Relaxed structures: Sn3Ge5

In Sn3Ge5, one Ge atom in 20 (next to 2 Ge and 2 Sn) was replaced by Al or Sb. All runs used one cell of 32 atoms, in which the atoms and the lattice relaxed.

Al substituting for Ge (next to 2 Ge and 2 Sn) in Sn3Ge5 (P-4m2), 1 in 20, relaxed in r2SCAN:
32
Lattice="0 8.5101 0 -8.475 0 0 4.2375 4.255 12.1205" pbc="T T T"
Ge -4.233 2.104 1.365
Ge -0.005 2.104 1.365
Ge -4.233 6.407 1.365
Ge -0.005 6.407 1.365
Sn -4.246 4.255 2.905
Sn 0.009 4.255 2.905
Sn -4.264 8.51 2.959
Sn 0.026 8.51 2.959
Ge -6.356 4.255 4.486
Ge -2.119 4.255 4.453
Ge -6.356 8.51 4.549
Ge -2.119 8.51 4.493
Sn -2.119 2.146 6.031
Sn -2.119 6.364 6.031
Sn 2.119 2.146 6.078
Sn 2.119 6.364 6.078
Ge -4.216 6.379 7.627
Ge -0.021 6.379 7.627
Ge -4.216 10.641 7.627
Ge -0.021 10.641 7.627
Sn -4.245 4.255 9.197
Sn 0.008 4.255 9.197
Sn -4.264 8.51 9.164
Sn 0.027 8.51 9.164
Ge -2.119 8.51 10.73
Ge -2.119 4.255 10.758
Ge 2.119 4.255 10.794
Al 2.119 8.51 10.811
Ge -2.119 6.385 12.116
Ge 2.119 6.371 12.114
Ge -2.119 10.635 12.116
Ge 2.119 10.649 12.114

Al substituting for Ge (next to 2 Ge and 2 Sn) in Sn3Ge5 (P-4m2), 1 in 20, relaxed in PBEsol:
32
Lattice="0 8.4954 0 -8.4611 0 0 4.2305 4.2477 12.0921" pbc="T T T"
Ge -4.227 2.098 1.358
Ge -0.004 2.098 1.358
Ge -4.227 6.397 1.358
Ge -0.004 6.397 1.358
Sn -4.24 4.248 2.893
Sn 0.01 4.248 2.893
Sn -4.261 8.495 2.954
Sn 0.03 8.495 2.954
Ge -2.115 4.248 4.437
Ge -6.346 4.248 4.473
Ge -6.346 8.495 4.545
Ge -2.115 8.495 4.48
Sn -2.115 2.143 6.015
Sn -2.115 6.352 6.015
Sn 2.115 2.146 6.067
Sn 2.115 6.35 6.067
Ge -4.208 6.368 7.61
Ge -0.023 6.368 7.61
Ge -4.208 10.623 7.61
Ge -0.023 10.623 7.61
Sn -4.259 8.495 9.146
Sn 0.029 8.495 9.146
Sn -4.237 4.248 9.178
Sn 0.006 4.248 9.178
Ge -2.115 4.248 10.737
Ge -2.115 8.495 10.703
Ge 2.115 4.248 10.768
Al 2.115 8.495 10.789
Ge -2.115 6.376 12.086
Ge 2.115 6.358 12.087
Ge -2.115 10.615 12.086
Ge 2.115 10.633 12.087

Sb substituting for Ge (next to 2 Ge and 2 Sn) in Sn3Ge5 (P-4m2), 1 in 20, relaxed in r2SCAN:
32
Lattice="0 8.5955 0 -8.5799 0 0 4.29 4.2978 12.096" pbc="T T T"
Ge -6.435 2.13 0.004
Ge -6.435 6.466 0.004
Ge -2.145 2.013 0.104
Ge -2.145 6.582 0.104
Ge -4.319 2.134 1.387
Ge 0.029 2.134 1.387
Ge -4.319 6.462 1.387
Ge 0.029 6.462 1.387
Sn -4.293 4.298 2.918
Sn 0.003 4.298 2.918
Sn -4.302 8.596 2.956
Sn 0.012 8.596 2.956
Ge -6.435 4.298 4.477
Ge -2.145 4.298 4.456
Ge -6.435 8.596 4.514
Ge -2.145 8.596 4.492
Sn -6.435 2.157 6.04
Sn -2.145 2.166 6.018
Sn -6.435 6.439 6.04
Sn -2.145 6.43 6.018
Ge -4.283 6.408 7.58
Ge -0.007 6.408 7.58
Ge -4.283 10.784 7.58
Ge -0.007 10.784 7.58
Sn -4.158 8.596 9.057
Sn -0.132 8.596 9.057
Sn -4.274 4.298 9.182
Sn -0.016 4.298 9.182
Ge -2.145 4.298 10.748
Ge 2.145 4.298 10.715
Sb 2.145 8.596 10.74
Ge -2.145 8.596 10.775

Sb substituting for Ge (next to 2 Ge and 2 Sn) in Sn3Ge5 (P-4m2), 1 in 20, relaxed in PBEsol:
32
Lattice="0 8.5796 0 -8.5641 0 0 4.2821 4.2898 12.061" pbc="T T T"
Ge -6.423 2.126 0.004
Ge -6.423 6.453 0.004
Ge -2.141 2.011 0.105
Ge -2.141 6.568 0.105
Ge -4.311 2.132 1.381
Ge 0.029 2.132 1.381
Ge -4.311 6.447 1.381
Ge 0.029 6.447 1.381
Sn -4.285 4.29 2.91
Sn 0.003 4.29 2.91
Sn -4.291 8.58 2.944
Sn 0.009 8.58 2.944
Ge -2.141 4.29 4.444
Ge -6.423 4.29 4.464
Ge -6.423 8.58 4.496
Ge -2.141 8.58 4.478
Sn -6.423 2.152 6.021
Sn -2.141 2.161 6.002
Sn -6.423 6.428 6.021
Sn -2.141 6.419 6.002
Ge -4.276 6.395 7.559
Ge -0.006 6.395 7.559
Ge -4.276 10.764 7.559
Ge -0.006 10.764 7.559
Sn -4.148 8.58 9.032
Sn -0.134 8.58 9.032
Sn -4.265 4.29 9.157
Sn -0.017 4.29 9.157
Ge -2.141 4.29 10.72
Ge 2.141 4.29 10.684
Sb 2.141 8.58 10.708
Ge -2.141 8.58 10.751
